Monoclinic Al2TeSe4 from first principles

This crystal was modelled from Ga2Se5 (C2/m) by replacing 20% of the Se by Te in an ordered pattern, then replacing Ga by Al.

Method
We optimised the atoms and lattice with plane-wave HSE06+D3 in VASP, keeping the symmetry. We then ran SCAN (VASP) and the hybrid DD-RSH-CAM (our DFT code) on the result. For comparison we relaxed it with r2SCAN+D3(BJ) (our DFT code).

Computing times, on virtual CPUs of a shared AMD EPYC server
Method | k-points | One run
HSE06+D3 (VASP) | 4×4×4 | not given
r2SCAN+D3(BJ) (our DFT code) | 7×7×7 | 98 s on 1 CPU
SCAN (VASP) | 7×7×7 | not given
DD-RSH-CAM (our DFT code) | 4×4×4 | 76 s on 2 CPUs
One run is the wall time to compute the 7-atom cell from scratch, at fixed geometry with those k-points, plus any analysis of its bands, orbitals and charges, which differs between methods. One run of DD-RSH-CAM (our DFT code) leaves out the run for its permittivity. Semilocal runs correct the energies, forces and stresses of HSE06+D3 (VASP) for a coarse k-mesh, and a single run's time leaves them out.

Spin-orbit coupling is left out of the properties listed below, though the crystal holds Te. HSE06+D3 (VASP): In tests on layered crystals, this functional mostly had a layer's own lattice within 1%, but put the layers 2 to 3% too far apart. DD-RSH-CAM is a range-separated dielectric-dependent hybrid on PBE, with full exact exchange at short range and a share 1/ε∞ at long range. Its range is here the published mean, and isn't fitted. By the cell's electronic permittivity in r2SCAN, 1/ε∞ is 14.3%. The HSE06+D3 k-mesh is coarse, which can put its gap about 0.05 eV off.

Structure
The crystal is monoclinic, C2/m (No. 12), with a = 13.105 Å, b = 3.862 Å, c = 9.421 Å, β = 127.2°. Its sites are Al 4i (0.3706, 0, 0.601); Te 2a (0, 0, 0); Se 4i (0.1805, 0, 0.592), 4i (0.4222, 0, 0.132). Al has 4 Se at 2.33 to 2.45 Å; Te has 4 Se at 2.80 Å.

Properties
Band gap (eV): HSE06+D3 gives 2.09, r2SCAN+D3(BJ) gives 1.57, SCAN gives 1.49, DD-RSH-CAM gives 2.28
Formation energy (eV/atom): r2SCAN+D3(BJ) gives −0.707
Volume per atom (Å³): HSE06+D3 gives 27.12, r2SCAN+D3(BJ) gives 26.28
Harmonic-mean electron mass (m_e): HSE06+D3 gives 0.293, r2SCAN+D3(BJ) gives 0.300, SCAN gives 0.309
Harmonic-mean hole mass (m_e): HSE06+D3 gives 0.72, r2SCAN+D3(BJ) gives 0.68, SCAN gives 0.73

In HSE06+D3 the gap is indirect; the valence edge is mainly Te p and Se p.

Stability
At 0 K, rVV10 in our DFT code finds no imaginary vibration at the zone centre.